Relaxed structures: SbSeCl

In a sheet of SbSeCl, one Se atom in 10 was replaced by N, S or I. All runs used one cell of 30 atoms, in which the atoms and the in-plane lattice relaxed.

A sheet of SbSeCl, relaxed in PBEsol:
30
Lattice="9.1788 -7.5284 0 3.7383 11.2673 0 0 0 16.4209" pbc="T T F"
Cl 7.941 -5.85 6.56
Cl 6.853 -2.091 6.56
Se 10.426 -1.056 6.647
Se 3.424 -1.046 6.647
Cl 5.765 1.669 6.56
Se 2.336 2.713 6.647
Se 9.338 2.703 6.647
Cl 4.676 5.428 6.56
Se 8.25 6.462 6.647
Cl 3.588 9.187 6.56
Sb 9.718 -3.298 8.117
Sb 1.627 0.471 8.117
Sb 8.63 0.461 8.117
Sb 7.542 4.22 8.117
Sb 6.454 7.979 8.117
Sb 6.464 -4.24 8.304
Sb 5.375 -0.481 8.304
Sb 4.287 3.278 8.304
Sb 11.29 3.268 8.304
Sb 3.199 7.037 8.304
Se 4.667 -2.723 9.774
Se 3.579 1.036 9.774
Se 10.582 1.026 9.774
Se 2.491 4.795 9.774
Se 9.493 4.785 9.774
Cl 9.329 -5.448 9.861
Cl 8.241 -1.689 9.861
Cl 7.153 2.07 9.861
Cl 6.064 5.829 9.861
Cl 4.976 9.589 9.861

N substituting for Se in a sheet of SbSeCl, 1 in 10, spin-polarized, relaxed in PBEsol:
30
Lattice="9.0396 -7.5534 0 3.6147 11.2232 0 0 0 16.4209" pbc="T T F"
Cl 6.737 -2.166 6.439
Cl 3.454 9.176 6.435
Cl 8.024 -5.811 6.508
Cl 5.382 1.76 6.506
Cl 4.41 5.146 6.507
Se 10.21 -1.216 6.604
Se 3.285 -0.984 6.6
Se 9.098 2.659 6.586
Se 8.029 6.375 6.587
N 2.221 2.681 7.512
Sb 9.763 -3.55 8.13
Sb 8.443 0.313 8.119
Sb 1.651 0.768 8.133
Sb 7.382 4.179 8.105
Sb 6.222 8.015 8.114
Sb 6.4 -4.222 8.166
Sb 5.259 -0.483 8.218
Sb 11.112 3.186 8.163
Sb 3.11 6.972 8.22
Sb 4.058 3.208 8.318
Se 4.652 -2.706 9.681
Se 10.447 0.977 9.681
Se 9.371 4.748 9.692
Cl 7.998 -1.617 9.838
Cl 7.081 1.963 9.838
Cl 5.952 5.88 9.838
Cl 4.811 9.408 9.832
Se 3.621 0.89 9.875
Se 2.453 4.939 9.879
Cl 9.157 -5.497 10.043

S substituting for Se in a sheet of SbSeCl, 1 in 10, relaxed in PBEsol:
30
Lattice="9.1632 -7.5135 0 3.733 11.2463 0 0 0 16.4209" pbc="T T F"
Cl 6.845 -2.075 6.548
Cl 3.593 9.163 6.548
Cl 7.946 -5.833 6.553
Se 10.423 -1.069 6.641
Se 3.421 -1.023 6.641
Cl 5.71 1.678 6.558
Se 9.325 2.696 6.626
Cl 4.637 5.383 6.558
Se 8.237 6.454 6.626
S 2.335 2.709 6.835
Sb 9.725 -3.311 8.131
Sb 1.634 0.5 8.131
Sb 8.628 0.451 8.088
Sb 7.519 4.21 8.105
Sb 6.449 7.979 8.088
Sb 6.454 -4.229 8.287
Sb 5.375 -0.473 8.3
Sb 4.255 3.265 8.328
Sb 11.274 3.261 8.287
Sb 3.206 7.023 8.3
Se 4.657 -2.719 9.76
Cl 8.23 -1.709 9.84
Se 3.582 1.016 9.803
Se 10.561 1.025 9.76
Cl 7.138 2.072 9.845
Se 2.485 4.806 9.803
Se 9.478 4.777 9.755
Cl 6.055 5.813 9.845
Cl 4.958 9.593 9.84
Cl 9.308 -5.438 9.886

I substituting for Se in a sheet of SbSeCl, 1 in 10, relaxed in PBEsol:
30
Lattice="9.2408 -7.722 0 3.6872 11.4641 0 0 0 16.4209" pbc="T T F"
I 2.279 2.739 6.204
Cl 7.801 -6.059 6.562
Cl 5.867 1.548 6.573
Cl 4.676 5.662 6.573
Cl 6.915 -2.142 6.654
Se 3.419 -1.146 6.704
Se 10.408 -1.09 6.704
Se 9.315 2.672 6.674
Se 8.191 6.554 6.674
Cl 3.591 9.341 6.654
Sb 8.664 0.505 8.13
Sb 7.501 4.251 8.138
Sb 6.484 8.038 8.13
Sb 9.636 -3.297 8.176
Sb 1.586 0.308 8.176
Sb 4.334 3.334 8.215
Sb 6.476 -4.403 8.341
Sb 5.404 -0.529 8.322
Sb 11.253 3.297 8.341
Sb 3.175 7.171 8.322
Se 3.607 1.154 9.664
Se 2.555 4.789 9.664
Cl 9.354 -5.61 9.774
Se 4.72 -2.814 9.804
Se 10.617 1.015 9.804
Se 9.476 4.822 9.788
Cl 8.42 -1.934 9.92
Cl 7.142 2.155 9.855
Cl 6.078 5.83 9.855
Cl 4.975 9.97 9.92
